Relaxed structures: HfSiS

In strained HfSiS, one Hf atom in 8 was replaced by Ti, Zr or Pb. All runs used one cell of 24 atoms, in which the atoms and the lattice normal to the strained plane relaxed.

Ti substituting for Hf in HfSiS (P4/nmm), under -1% of biaxial strain in the (001) plane, 1 in 8, relaxed in PBEsol (Quantum ESPRESSO):
{"group": "I4mm", "cell": {"a": 6.936, "c": 15.899}, "sites": [["Hf", "2a", 0, 0, 0.1141], ["Hf", "4b", 0, 0.5, 0.1142], ["Hf", "8c", 0.2496, 0.2496, 0.3849], ["S", "2a", 0, 0, 0.4412], ["S", "2a", 0, 0, 0.9414], ["S", "4b", 0, 0.5, 0.4402], ["S", "8c", 0.2456, 0.2456, 0.5607], ["Si", "8d", 0, 0.2484, 0.7487], ["Si", "8d", 0, 0.2503, 0.2493], ["Ti", "2a", 0, 0, 0.6202]]}

Zr substituting for Hf in HfSiS (P4/nmm), under -1% of biaxial strain in the (001) plane, 1 in 8, relaxed in PBEsol (Quantum ESPRESSO):
{"group": "I4mm", "cell": {"a": 6.936, "c": 16.031}, "sites": [["Hf", "2a", 0, 0, 0.1155], ["Hf", "4b", 0, 0.5, 0.1154], ["Hf", "8c", 0.25, 0.25, 0.3845], ["S", "2a", 0, 0, 0.4396], ["S", "2a", 0, 0, 0.9399], ["S", "4b", 0, 0.5, 0.4401], ["S", "8c", 0.2489, 0.2489, 0.0598], ["Si", "8d", 0, 0.25, 0.7502], ["Si", "8d", 0, 0.2501, 0.25], ["Zr", "2a", 0, 0, 0.6156]]}

Pb substituting for Hf in HfSiS (P4/nmm), under -1% of biaxial strain in the (001) plane, 1 in 8, relaxed in PBEsol (Quantum ESPRESSO):
{"group": "I4mm", "cell": {"a": 6.936, "c": 16.423}, "sites": [["Hf", "2a", 0, 0, 0.1161], ["Hf", "4b", 0, 0.5, 0.1151], ["Hf", "8c", 0.25, 0.25, 0.3852], ["Pb", "2a", 0, 0, 0.6137], ["S", "2a", 0, 0, 0.435], ["S", "2a", 0, 0, 0.9345], ["S", "4b", 0, 0.5, 0.4408], ["S", "8c", 0.2358, 0.2358, 0.0562], ["Si", "8d", 0, 0.2506, 0.2512], ["Si", "8d", 0, 0.2539, 0.7546]]}
